Relaxed structures: TiNbSi4

In TiNbSi4, every Ti atom was replaced by Zr, Mo or Hf. Each began in the structure of TiNbSi4, and the atoms and the lattice relaxed within its symmetry.

ZrNbSi4 (Amm2), held on the lattice of TiNbSi4, relaxed in PBEsol (VASP):
{"group": "Amm2", "cell": {"a": 3.575, "b": 3.523, "c": 13.591}, "sites": [["Nb", "2a", 0, 0, 0.1035], ["Si", "2a", 0, 0, 0.4454], ["Si", "2a", 0, 0, 0.7474], ["Si", "2b", 0.5, 0, 0.2463], ["Si", "2b", 0.5, 0, 0.5615], ["Zr", "2b", 0.5, 0, 0.896]]}
